Computed properties of Sc2HfB6 (P6/mmm)

The starting structure is a calculated one from the Alexandria database (agm005607276).

How was it computed?
We optimised the atoms and lattice with plane-wave r2SCAN in our DFT code, keeping the symmetry. For comparison we relaxed it with PBEsol (our DFT code) and the machine-learned potential MACE-MPA-0.

Computing times, on virtual CPUs of a shared AMD EPYC server
Method | k-points | One run
r2SCAN (our DFT code) | 7×7×10 | 30 s on 1 CPU
r2SCAN (VASP) | 7×7×10 | not given
PBEsol (our DFT code) | 7×7×10 | 16 s on 1 CPU
r2SCAN+SOC (our DFT code) | 7×7×10 | 53 s on 1 CPU
mBEEF (VASP) | 7×7×10 | not given
HSE06 (our DFT code) | 7×7×10 | 43 s on 4 CPUs
HSE12 (our DFT code) | 7×7×10 | 56 s on 4 CPUs
MACE-MPA-0 | n/a | under 1 s on 1 CPU
One run is the wall time to compute the 9-atom cell from scratch, at fixed geometry with those k-points, plus any analysis of its bands, orbitals and charges, which differs between methods.

The density of states is a broadened average over interpolated bands, and can be 20% or more from the value at the Fermi level itself.

Where are the atoms?
The crystal is hexagonal, P6/mmm (No. 191), with a = 5.438 Å, c = 3.505 Å. Its sites are B 6k (0, 0.3327, 1/2); Sc 2c (1/3, 2/3, 0); Hf 1a (0, 0, 0).

What is known of its stability?
At 0 K, PBEsol finds no imaginary vibration at the zone centre.

What does the calculation predict?
Property | Method and value
Formation energy (eV/atom) | r2SCAN gives −0.977, PBEsol gives −0.969, MACE-MPA-0 gives −0.938
Volume per atom (Å³) | r2SCAN gives 9.97, PBEsol gives 9.78, MACE-MPA-0 gives 9.99
Bulk modulus (GPa) | PBEsol gives 221, MACE-MPA-0 gives 223
Density of states at E_F (states/eV per atom) | r2SCAN gives 0.23, PBEsol gives 0.25
Shear modulus (GPa) | PBEsol gives 227, MACE-MPA-0 gives 193
Debye temperature from elasticity (K) | PBEsol gives 916, MACE-MPA-0 gives 851
Highest phonon at Γ (cm⁻¹) | PBEsol gives 824, MACE-MPA-0 gives 744

It has no band gap in r2SCAN, and the states at the Fermi level are mainly Sc d, B p and Hf d. It has none in HSE06 or HSE12 either.